Relaxed structures: MgSiO3

In MgSiO3, a fraction x of the Si atoms was replaced by Ge. Every composition used one cell of 10 atoms with 2 of these sites, and the atoms and the lattice relaxed.

Mg2SiGeO6 (C2/m), relaxed in PBEsol (GPAW):
{"group": "C2/m", "cell": {"a": 9.259, "b": 2.763, "c": 6.825, "beta": 91.11}, "sites": [["Ge", "2a", 0, 0, 0], ["Mg", "4i", 0.24, 0.5, 0.7418], ["O", "4i", 0.0784, 0, 0.7414], ["O", "4i", 0.1248, 0.5, 0.444], ["O", "4i", 0.1347, 0.5, 0.06], ["Si", "2c", 0, 0, 0.5]]}

MgGeO3 (Cmcm), relaxed in HSE06 (VASP):
{"group": "Cmcm", "cell": {"a": 2.805, "b": 9.334, "c": 6.919}, "sites": [["Ge", "4a", 0, 0, 0], ["Mg", "4c", 0, 0.2603, 0.75], ["O", "4c", 0, 0.083, 0.25], ["O", "8f", 0, 0.3696, 0.0601]]}
